Relaxed structures: TaSiP

The outermost plane of Ta on both faces of a (100) film of TaSiP was replaced by V, Nb or W. The film has 15 atoms in its cell. They relaxed, at the in-plane lattice that an earlier step gave it.

A (100) film of TaSiP, about 8 Å thick (on the ordered crystal's own axes), relaxed in PBEsol:
15
Lattice="3.3998 0 0 0 7.6877 0 0 0 19.7999" pbc="T T F"
Si 0 0.062 6.398
Ta 1.7 2.05 6.683
P 1.7 4.538 6.689
Si 1.7 0.004 8.137
P 0 3.061 8.189
Ta 0 5.653 8.216
Si 0 0.029 9.9
Ta 1.7 2.031 9.9
P 1.7 4.651 9.9
P 0 3.061 11.61
Ta 0 5.653 11.584
Si 1.7 0.004 11.663
Ta 1.7 2.05 13.117
P 1.7 4.538 13.111
Si 0 0.062 13.402

A (100) film of TaSiP, about 8 Å thick (on the ordered crystal's own axes), relaxed in r2SCAN:
15
Lattice="3.3998 0 0 0 7.6877 0 0 0 19.7999" pbc="T T F"
Si 0 0.067 6.381
P 1.7 4.547 6.639
Ta 1.7 2.047 6.663
Si 1.7 0.005 8.124
P 0 3.049 8.172
Ta 0 5.648 8.189
Si 0 0.023 9.9
Ta 1.7 2.028 9.9
P 1.7 4.67 9.9
P 0 3.049 11.628
Ta 0 5.648 11.611
Si 1.7 0.005 11.676
Ta 1.7 2.047 13.137
P 1.7 4.547 13.16
Si 0 0.067 13.419

A (100) film of TaSiP, about 8 Å thick (on the ordered crystal's own axes), with V for the outermost Ta, spin-polarized, relaxed in PBEsol:
15
Lattice="3.3998 0 0 0 7.6877 0 0 0 20.005" pbc="T T F"
Si 0 0.191 6.53
P 1.7 4.435 6.826
V 1.7 2.04 6.93
Si 1.7 0.017 8.232
P 0 3.032 8.263
Ta 0 5.646 8.307
Si 0 0.031 10.003
Ta 1.7 2.035 10.003
P 1.7 4.657 10.003
P 0 3.032 11.742
Ta 0 5.646 11.698
Si 1.7 0.017 11.773
V 1.7 2.04 13.075
P 1.7 4.435 13.179
Si 0 0.191 13.475

A (100) film of TaSiP, about 8 Å thick (on the ordered crystal's own axes), with V for the outermost Ta, spin-polarized, relaxed in r2SCAN (doubtful):
15
Lattice="3.3998 0 0 0 7.6877 0 0 0 20.005" pbc="T T F"
Si 0 0.145 6.497
P 1.7 4.476 6.757
V 1.7 2.026 6.874
Si 1.7 0.013 8.224
P 0 3.038 8.238
Ta 0 5.645 8.275
Si 0 0.034 10.003
Ta 1.7 2.045 10.003
P 1.7 4.682 10.003
Ta 0 5.645 11.73
Si 1.7 0.013 11.781
P 0 3.038 11.767
V 1.7 2.026 13.131
P 1.7 4.476 13.248
Si 0 0.145 13.508

A (100) film of TaSiP, about 8 Å thick (on the ordered crystal's own axes), with Nb for the outermost Ta, relaxed in PBEsol:
15
Lattice="3.3998 0 0 0 7.6877 0 0 0 20.005" pbc="T T F"
Si 0 0.048 6.516
Nb 1.7 2.045 6.752
P 1.7 4.54 6.813
Si 1.7 0.015 8.24
P 0 3.052 8.273
Ta 0 5.657 8.332
Si 0 0.041 10.003
Ta 1.7 2.039 10.003
P 1.7 4.651 10.003
P 0 3.052 11.732
Ta 0 5.657 11.673
Si 1.7 0.015 11.765
P 1.7 4.54 13.192
Nb 1.7 2.045 13.253
Si 0 0.048 13.489

A (100) film of TaSiP, about 8 Å thick (on the ordered crystal's own axes), with Nb for the outermost Ta, relaxed in r2SCAN:
15
Lattice="3.3998 0 0 0 7.6877 0 0 0 20.005" pbc="T T F"
Si 0 0.045 6.5
Nb 1.7 2.041 6.722
P 1.7 4.553 6.767
Si 1.7 0.018 8.228
P 0 3.042 8.253
Ta 0 5.653 8.308
Si 0 0.037 10.003
Ta 1.7 2.037 10.003
P 1.7 4.668 10.003
Ta 0 5.653 11.697
Si 1.7 0.018 11.777
P 0 3.042 11.752
P 1.7 4.553 13.238
Nb 1.7 2.041 13.283
Si 0 0.045 13.505

A (100) film of TaSiP, about 8 Å thick (on the ordered crystal's own axes), with W for the outermost Ta, relaxed in PBEsol:
15
Lattice="3.3998 0 0 0 7.6877 0 0 0 20.005" pbc="T T F"
Si 0 0.172 6.502
P 1.7 4.478 6.809
W 1.7 2.026 6.923
Si 1.7 7.669 8.244
P 0 3.082 8.305
Ta 0 5.646 8.314
Si 0 0.017 10.003
Ta 1.7 2.018 10.003
P 1.7 4.639 10.003
P 0 3.082 11.7
Ta 0 5.646 11.691
Si 1.7 7.669 11.761
W 1.7 2.026 13.082
P 1.7 4.478 13.196
Si 0 0.172 13.503

A (100) film of TaSiP, about 8 Å thick (on the ordered crystal's own axes), with W for the outermost Ta, relaxed in r2SCAN:
15
Lattice="3.3998 0 0 0 7.6877 0 0 0 20.005" pbc="T T F"
Si 0 0.168 6.487
P 1.7 4.482 6.77
W 1.7 2.019 6.896
Si 1.7 7.677 8.234
P 0 3.077 8.277
Ta 0 5.645 8.292
Si 0 0.015 10.003
Ta 1.7 2.018 10.003
P 1.7 4.651 10.003
P 0 3.077 11.728
Ta 0 5.645 11.713
Si 1.7 7.677 11.771
W 1.7 2.019 13.109
P 1.7 4.482 13.235
Si 0 0.168 13.518
